Crystal record: La4Cu2AuGe (Pmm2)

La4Cu2AuGe was derived from La4Au3Ge (Pmm2) by replacing 66.7% of the Au by Cu in an ordered pattern.

Our DFT code relaxed the cell in PBEsol, with our DFT code's soft PAW datasets, plane waves to 420 eV, Gaussian smearing of 0.1 eV. A copy was also relaxed with the hybrid HSE06 (our DFT code) and the machine-learned potential MACE-MPA-0.

Computing times, on virtual CPUs of a shared AMD EPYC server
Method | k-points | One run
PBEsol (our DFT code) | 10×9×4 | 1.8 min on 1 CPU
r2SCAN (our DFT code) | 10×9×4 | 2.1 min on 1 CPU
HSE06 (our DFT code) | 8×7×3 | 72 s on 6 CPUs
MACE-MPA-0 | n/a | under 1 s on 1 CPU
One run is the wall time to compute the 8-atom cell from scratch, at fixed geometry with those k-points, plus any analysis of its bands, orbitals and charges, which differs between methods.

HSE06 tends to make a metal's bands too wide and its moments too large, so a GGA is often nearer to measurement. The density of states is a broadened average over interpolated bands, and can be 20% or more from the value at the Fermi level itself.

{"space_group": "Pmm2 (No. 25)", "abc_angstrom": [4.153, 4.337, 11.12], "angles": [90, 90, 90], "sites": [["Ge", "1d", 0.5, 0.5, 0.0662], ["La", "1a", 0, 0, 0.9904], ["La", "1b", 0, 0.5, 0.2745], ["La", "1c", 0.5, 0, 0.492], ["La", "1d", 0.5, 0.5, 0.7842], ["Cu", "1a", 0, 0, 0.7099], ["Au", "1b", 0, 0.5, 0.5676], ["Cu", "1c", 0.5, 0, 0.199]]}

Property | Method and value
Formation energy (eV/atom) | PBEsol gives −0.458, HSE06 gives −0.517, MACE-MPA-0 gives −0.493
Volume per atom (Å³) | PBEsol gives 25.04, HSE06 gives 26.84, MACE-MPA-0 gives 26.66
Bulk modulus (GPa) | MACE-MPA-0 gives 45
Density of states within 0.4 eV of E_F (states/eV per atom) | PBEsol gives 1.06, HSE06 gives 0.84

It has no band gap in PBEsol. It has none in HSE06 either. PBEsol in the program GPAW has no result, as it didn't converge within the allowed steps. LDA in the program GPAW has no result, as it didn't converge within the allowed steps.

At 0 K, PBEsol finds almost no stiffness against one strain, though HSE06 finds no imaginary vibration at the zone centre.